Relaxed structures: GeSi2O6

In GeSi2O6 at 3 GPa, every Ge atom was replaced by Ti or Sn. Each began in the structure of GeSi2O6, and the atoms and the lattice relaxed at 3 GPa within its symmetry.

SnSi2O6 (C222), at 3 GPa, relaxed in PBEsol (VASP):
{"group": "C222", "cell": {"a": 5.189, "b": 9.312, "c": 5.834}, "sites": [["O", "4h", 0, 0.2368, 0.5], ["O", "8l", 0.2408, 0.3934, 0.1834], ["Si", "4k", 0.25, 0.25, 0.3395], ["Sn", "2b", 0, 0.5, 0]]}
